ZrPt4S7Se3 (P3m1)

ZrPt4S7Se3 was modelled from SnPt4S7Se3 (P3m1; itself made from PtS2 by substitution) by replacing Sn by Zr.

How was it computed?
The geometry is from r2SCAN+rVV10 (VASP, 450 eV cutoff) under symmetry constraints. Single-point runs followed with the hybrid HSE06 (VASP). Values from rev-vdW-DF2 (VASP) follow a separate relaxation.

Computing times, on virtual CPUs of a shared Intel Xeon server
Method | k-points | One run
r2SCAN+rVV10 (VASP) | 11×11×2 | 5.1 min on 16 CPUs
rev-vdW-DF2 (VASP) | 11×11×2 | 7 min on 12 CPUs
TASK (VASP) | 11×11×2 | 9.3 min on 4 CPUs
HSE06 (VASP) | 6×6×1 | 20 min on 16 CPUs
One run is the wall time to compute the 15-atom cell from scratch, at fixed geometry with those k-points, plus any analysis of its bands, orbitals and charges, which differs between methods.

Spin-orbit coupling is left out of the properties listed below, though the crystal holds Pt. The formation energy's elemental references include the S8 molecule. The density of states is a broadened average over interpolated bands, and can be 20% or more from the value at the Fermi level itself. A review of the runs doubts the band gap from r2SCAN+rVV10 (VASP), as the smearing may have much effect on the result.

What does the calculation predict?
Method | Band gap (eV) | Formation energy (eV/atom) | Volume per atom (Å³) | Density of states within 0.4 eV of E_F (states/eV per atom)
r2SCAN+rVV10 | 0.06 | −0.728 | 20.09 | n/a
HSE06 | 0.15 | n/a | n/a | n/a
rev-vdW-DF2 | 0.00 | −0.663 | 19.63 | 0.15

The tight-binding model GFN1-xTB has no result, as it relaxes the crystal to another structure.

Where are the atoms?
data_ZrPt4S7Se3
_symmetry_space_group_name_H-M 'P3m1'
_symmetry_Int_Tables_number 156
_cell_length_a 3.62
_cell_length_b 3.62
_cell_length_c 26.558
_cell_angle_alpha 90
_cell_angle_beta 90
_cell_angle_gamma 120
loop_
_atom_site_label
_atom_site_fract_x
_atom_site_fract_y
_atom_site_fract_z
S1 0.3333 0.6667 0.0601
S2 0.6667 0.3333 0.3527
S3 0.3333 0.6667 0.2587
S4 0.6667 0.3333 0.5378
S5 0.3333 0.6667 0.4423
S6 0.3333 0.6667 0.6275
S7 0.3333 0.6667 0.853
Se1 0.6667 0.3333 0.1626
Se2 0.6667 0.3333 0.7355
Se3 0.6667 0.3333 0.9639
Zr1 0 0 0.7981
Pt1 0 0 0.0146
Pt2 0 0 0.2132
Pt3 0 0 0.3975
Pt4 0 0 0.5825